Orthorhombic CuNiCl4 from first principles

This crystal was built from CuFeF4 (Cmmm; itself made from MnF2 by substitution) by replacing F by Cl, then replacing Fe by Ni.

Method
Structure relaxed by PBEsol in the program GPAW. Also run on that structure: LAK (VASP). Relaxed separately: the machine-learned potential PET-OMat-S and AM05 (VASP).

Computing times, on virtual CPUs of a shared server
Method | k-points | One run
PBEsol (GPAW) | 6×6×10 | 2.4 min on 8 CPUs
AM05 (VASP) | 6×6×10 | not given
LAK (VASP) | 6×6×10 | not given
HSE06 (VASP) | 4×4×6 | not given
PET-OMat-S | n/a | under 1 s on 1 CPU
One run is the wall time to compute the 6-atom cell from scratch, at fixed geometry with those k-points, plus any analysis of its bands, orbitals and charges, which differs between methods.

The density of states is a broadened average over interpolated bands, and can be 20% or more from the value at the Fermi level itself. PBEsol often misses the gap of magnetic compounds like this one. The spins were started parallel, and another order may lie lower.

Structure
The crystal is orthorhombic (Cmmm). Its primitive cell in POSCAR format:
CuNiCl4
1.0
3.8819 -4.1852 0
3.8819 4.1852 0
0 0 3.4554
Cl Ni Cu
4 1 1
Direct
0.3161 0.6839 0
0.8019 0.8019 0.5
0.6839 0.3161 0
0.1981 0.1981 0.5
0.5 0.5 0.5
0 0 0

Stability
At 0 K, local-orbital PBE in the program SIESTA finds no imaginary vibration at the zone centre, though PET-OMat-S finds it unstable, with imaginary vibration in a supercell of 12 atoms (down to 74i cm⁻¹).

Properties
Property | PBEsol | PET-OMat-S | LAK | AM05
Formation energy (eV/atom) | −0.583 | −0.711 | n/a | −0.446
Spin moment per atom (μB) | 0.18 | n/a | 0.32 | 0.18
Volume per atom (Å³) | 18.71 | 21.44 | n/a | 20.79
Bulk modulus (GPa) | n/a | 20 | n/a | n/a
Density of states at E_F (states/eV per atom) | 0.59 | n/a | 0.64 | 0.71
Highest phonon at Γ (cm⁻¹) | n/a | 293 | n/a | n/a

It has no band gap in PBEsol, and the states at the Fermi level are mainly Cu d, Ni d and Cl p.